Relaxed structures: BaFI

In BaFI, every F atom was replaced by H or Cl. Each began in the structure of BaFI, and the atoms and the lattice relaxed within its symmetry.

BaFI (P4/nmm), relaxed in PBEsol (VASP):
{"group": "P4/nmm", "origin": 2, "cell": {"a": 4.596, "c": 7.88}, "sites": [["Ba", "2c", 0.25, 0.25, 0.8292], ["F", "2a", 0.25, 0.75, 0], ["I", "2c", 0.25, 0.25, 0.351]]}

BaFI (P4/nmm), relaxed in PBE+D3(BJ) (CP2K):
{"group": "P4/nmm", "origin": 2, "cell": {"a": 4.686, "c": 8.02}, "sites": [["Ba", "2c", 0.25, 0.25, 0.8261], ["F", "2a", 0.25, 0.75, 0], ["I", "2c", 0.25, 0.25, 0.3505]]}

BaHI (P4/nmm), relaxed in PBEsol (VASP):
{"group": "P4/nmm", "origin": 2, "cell": {"a": 4.668, "c": 7.538}, "sites": [["Ba", "2c", 0.25, 0.25, 0.8273], ["H", "2a", 0.25, 0.75, 0], ["I", "2c", 0.25, 0.25, 0.3392]]}

BaHI (P4/nmm), relaxed in PBE (GPAW):
{"group": "P4/nmm", "origin": 2, "cell": {"a": 4.745, "c": 7.939}, "sites": [["Ba", "2c", 0.25, 0.25, 0.8289], ["H", "2a", 0.25, 0.75, 0], ["I", "2c", 0.25, 0.25, 0.3394]]}

BaHI (P4/nmm), relaxed in PBE+D3(BJ) (CP2K):
{"group": "P4/nmm", "origin": 2, "cell": {"a": 4.711, "c": 7.774}, "sites": [["Ba", "2c", 0.25, 0.25, 0.8273], ["H", "2a", 0.25, 0.75, 0], ["I", "2c", 0.25, 0.25, 0.3422]]}

BaClI (P4/nmm), relaxed in PBEsol (VASP):
{"group": "P4/nmm", "origin": 2, "cell": {"a": 4.913, "c": 8.453}, "sites": [["Ba", "2c", 0.25, 0.25, 0.7811], ["Cl", "2a", 0.25, 0.75, 0], ["I", "2c", 0.25, 0.25, 0.3618]]}

BaClI (P4/nmm), relaxed in PBE (GPAW):
{"group": "P4/nmm", "origin": 2, "cell": {"a": 5.061, "c": 8.64}, "sites": [["Ba", "2c", 0.25, 0.25, 0.7826], ["Cl", "2a", 0.25, 0.75, 0], ["I", "2c", 0.25, 0.25, 0.3631]]}

BaClI (P4/nmm), relaxed in PBE+D3(BJ) (CP2K):
{"group": "P4/nmm", "origin": 2, "cell": {"a": 5.005, "c": 8.585}, "sites": [["Ba", "2c", 0.25, 0.25, 0.7787], ["Cl", "2a", 0.25, 0.75, 0], ["I", "2c", 0.25, 0.25, 0.3615]]}

BaHI (P4/nmm), held on the lattice of BaFI, relaxed in PBEsol (VASP):
{"group": "P4/nmm", "origin": 2, "cell": {"a": 4.596, "c": 7.879}, "sites": [["Ba", "2c", 0.25, 0.25, 0.827], ["H", "2a", 0.25, 0.75, 0], ["I", "2c", 0.25, 0.25, 0.341]]}

BaHI (P4/nmm), held on the lattice of BaFI, relaxed in PBE (GPAW):
{"group": "P4/nmm", "origin": 2, "cell": {"a": 4.664, "c": 8.382}, "sites": [["Ba", "2c", 0.25, 0.25, 0.8321], ["H", "2a", 0.25, 0.75, 0], ["I", "2c", 0.25, 0.25, 0.3364]]}

BaHI (P4/nmm), held on the lattice of BaFI, relaxed in PBE+D3(BJ) (CP2K):
{"group": "P4/nmm", "origin": 2, "cell": {"a": 4.686, "c": 8.018}, "sites": [["Ba", "2c", 0.25, 0.25, 0.8277], ["H", "2a", 0.25, 0.75, 0], ["I", "2c", 0.25, 0.25, 0.3423]]}
